Relaxed structures: LiBeP

In LiBeP, every Be atom was replaced by Mg or Cd. Each began in the structure of LiBeP, and the atoms and the lattice relaxed within its symmetry.

LiBeP (R-3m), relaxed in PBEsol+D3(BJ) (GPAW):
{"group": "R-3m", "cell": {"a": 3.695, "c": 19.371}, "sites": [["Be", "6c", 0, 0, 0.3743], ["Li", "6c", 0, 0, 0.1278], ["P", "6c", 0, 0, 0.2599]]}

LiBeP (R-3m), relaxed in r2SCAN+D3(BJ) (GPAW):
{"group": "R-3m", "cell": {"a": 3.732, "c": 19.571}, "sites": [["Be", "6c", 0, 0, 0.374], ["Li", "6c", 0, 0, 0.1271], ["P", "6c", 0, 0, 0.2601]]}

LiMgP (R-3m), relaxed in PBEsol+D3(BJ) (GPAW):
{"group": "R-3m", "cell": {"a": 4.189, "c": 20.424}, "sites": [["Li", "6c", 0, 0, 0.1287], ["Mg", "6c", 0, 0, 0.3787], ["P", "6c", 0, 0, 0.2508]]}

LiMgP (R-3m), relaxed in SCAN+rVV10 (VASP):
{"group": "R-3m", "cell": {"a": 4.234, "c": 20.737}, "sites": [["Li", "6c", 0, 0, 0.1294], ["Mg", "6c", 0, 0, 0.3786], ["P", "6c", 0, 0, 0.2519]]}

LiMgP (R-3m), relaxed in r2SCAN+D3(BJ) (GPAW):
{"group": "R-3m", "cell": {"a": 4.23, "c": 20.689}, "sites": [["Li", "6c", 0, 0, 0.1292], ["Mg", "6c", 0, 0, 0.3787], ["P", "6c", 0, 0, 0.2517]]}

LiCdP (R-3m), relaxed in SCAN+rVV10 (VASP):
{"group": "R-3m", "cell": {"a": 4.3, "c": 21.168}, "sites": [["Cd", "6c", 0, 0, 0.3791], ["Li", "6c", 0, 0, 0.1271], ["P", "6c", 0, 0, 0.2472]]}
